Relaxed structures: ScNbO4

In ScNbO4, one Sc atom in 4 was replaced by Ce, Gd or Er. All runs used one cell of 24 atoms, in which the atoms and the lattice relaxed.

Ce substituting for Sc in ScNbO4 (P2/c), 1 in 4, spin-polarized, relaxed in PBEsol:
24
Lattice="-4.7239 0 -5.0408 5.1154 0 -5.2586 4.9197 -5.6282 -0.1089" pbc="T T T"
Nb 2.802 -3.837 -9.066
Sc 0.295 -1.111 -9.115
O 4.064 -5.1 -8.451
O 3.887 -2.34 -8.006
O 1.709 -3.431 -7.428
O 1.457 -0.643 -7.407
Ce 5.164 -4.416 -6.546
Nb 2.63 -1.767 -6.491
O 3.959 -0.612 -5.797
O -0.968 -0.643 -5.467
O -1.22 -3.431 -5.447
O 3.706 -3.23 -5.358
O 6.441 -2.34 -5.086
O 1.508 -2.2 -4.947
O 1.339 -5 -4.709
O 6.265 -5.1 -4.641
Nb 2.607 -3.863 -3.917
Sc 0.195 -1.111 -3.759
O 3.875 -5 -3.124
O 3.706 -2.2 -2.886
O 1.507 -3.23 -2.475
O 1.254 -0.612 -2.037
Sc 4.969 -4.552 -1.396
Nb 2.583 -1.767 -1.343

Ce substituting for Sc in ScNbO4 (P2/c), 1 in 4, spin-polarized, relaxed in r2SCAN:
24
Lattice="-4.7514 0 -5.0906 5.1103 0 -5.2778 4.9308 -5.6814 -0.0936" pbc="T T T"
Sc 0.263 -1.117 -9.182
Nb 2.779 -3.878 -9.119
O 4.035 -5.132 -8.518
O 3.866 -2.353 -8.064
O 1.708 -3.483 -7.459
O 1.45 -0.683 -7.466
Ce 5.155 -4.467 -6.574
Nb 2.615 -1.788 -6.531
O 3.944 -0.631 -5.83
O -1.259 -3.483 -5.501
O -1.001 -0.683 -5.495
O 3.686 -3.25 -5.373
O 6.444 -2.353 -5.084
O 1.487 -2.201 -4.982
O 1.332 -5.027 -4.737
O 6.275 -5.132 -4.63
Nb 2.6 -3.893 -3.935
Sc 0.185 -1.117 -3.778
O 3.868 -5.027 -3.133
O 3.712 -2.201 -2.888
O 1.514 -3.25 -2.496
O 1.256 -0.631 -2.04
Sc 4.976 -4.61 -1.39
Nb 2.584 -1.788 -1.339

Gd substituting for Sc in ScNbO4 (P2/c), 1 in 4, spin-polarized, relaxed in PBEsol:
24
Lattice="-4.7413 0 -5.0558 5.0462 0 -5.1931 4.8937 -5.6517 -0.0687" pbc="T T T"
Nb 2.714 -3.863 -9.002
Sc 0.241 -1.087 -9.044
O 3.957 -5.091 -8.33
O 3.792 -2.311 -7.972
O 1.631 -3.444 -7.383
O 1.384 -0.66 -7.325
Gd 5.084 -4.481 -6.474
Nb 2.586 -1.775 -6.435
O 3.897 -0.624 -5.713
O -1.003 -0.66 -5.486
O -1.25 -3.444 -5.428
O 3.627 -3.295 -5.365
O 6.376 -2.311 -4.976
O 1.474 -2.207 -4.877
O 1.287 -5.012 -4.671
O 6.211 -5.091 -4.618
Nb 2.561 -3.876 -3.878
Sc 0.14 -1.087 -3.767
O 3.835 -5.012 -3.084
O 3.648 -2.207 -2.879
O 1.496 -3.295 -2.39
O 1.225 -0.624 -2.043
Sc 4.932 -4.589 -1.35
Nb 2.537 -1.775 -1.321

Gd substituting for Sc in ScNbO4 (P2/c), 1 in 4, spin-polarized, relaxed in r2SCAN:
24
Lattice="-4.7605 0 -5.0802 5.0628 0 -5.2146 4.9116 -5.6753 -0.0672" pbc="T T T"
Sc 0.24 -1.093 -9.084
Nb 2.72 -3.885 -9.042
O 3.965 -5.108 -8.366
O 3.805 -2.322 -8.002
O 1.637 -3.46 -7.419
O 1.394 -0.664 -7.357
Gd 5.101 -4.487 -6.501
Nb 2.59 -1.779 -6.462
O 3.905 -0.632 -5.735
O -1.016 -0.664 -5.512
O -1.259 -3.46 -5.45
O 3.633 -3.309 -5.379
O 6.396 -2.322 -5.001
O 1.474 -2.213 -4.906
O 1.293 -5.031 -4.692
O 6.237 -5.108 -4.637
Nb 2.569 -3.898 -3.894
Sc 0.138 -1.093 -3.785
O 3.845 -5.031 -3.096
O 3.665 -2.213 -2.883
O 1.505 -3.309 -2.409
O 1.233 -0.632 -2.053
Sc 4.949 -4.608 -1.354
Nb 2.548 -1.779 -1.326

Er substituting for Sc in ScNbO4 (P2/c), 1 in 4, spin-polarized, relaxed in PBEsol:
24
Lattice="-4.7347 0 -5.0641 4.9984 0 -5.1635 4.8666 -5.6591 -0.0497" pbc="T T T"
Nb 2.664 -3.861 -8.974
Sc 0.215 -1.07 -9.009
O 3.912 -5.072 -8.274
O 3.728 -2.286 -7.969
O 1.583 -3.442 -7.361
O 1.345 -0.658 -7.281
Er 5.031 -4.551 -6.442
Nb 2.563 -1.785 -6.411
O 3.858 -0.631 -5.672
O -1.015 -0.658 -5.504
O -1.253 -3.442 -5.424
O 3.598 -3.339 -5.381
O 6.334 -2.286 -4.915
O 1.463 -2.211 -4.841
O 1.261 -5.016 -4.655
O 6.151 -5.072 -4.61
Nb 2.532 -3.876 -3.86
Sc 0.115 -1.07 -3.776
O 3.803 -5.016 -3.065
O 3.601 -2.211 -2.88
O 1.467 -3.339 -2.339
O 1.206 -0.631 -2.049
Sc 4.9 -4.604 -1.328
Nb 2.501 -1.785 -1.309

Er substituting for Sc in ScNbO4 (P2/c), 1 in 4, spin-polarized, relaxed in r2SCAN:
24
Lattice="-4.755 0 -5.085 5.0142 0 -5.1795 4.8846 -5.6827 -0.0473" pbc="T T T"
Nb 2.669 -3.886 -9.005
Sc 0.213 -1.076 -9.038
O 3.917 -5.09 -8.297
O 3.739 -2.297 -7.991
O 1.585 -3.457 -7.391
O 1.351 -0.661 -7.302
Er 5.047 -4.554 -6.463
Nb 2.568 -1.787 -6.432
O 3.866 -0.639 -5.687
O -1.027 -0.661 -5.529
O -1.261 -3.457 -5.439
O 3.603 -3.355 -5.394
O 6.354 -2.297 -4.935
O 1.464 -2.219 -4.862
O 1.268 -5.034 -4.671
O 6.177 -5.09 -4.628
Nb 2.54 -3.897 -3.873
Sc 0.111 -1.076 -3.792
O 3.811 -5.034 -3.075
O 3.615 -2.219 -2.883
O 1.476 -3.355 -2.351
O 1.213 -0.639 -2.058
Sc 4.917 -4.623 -1.33
Nb 2.511 -1.787 -1.313
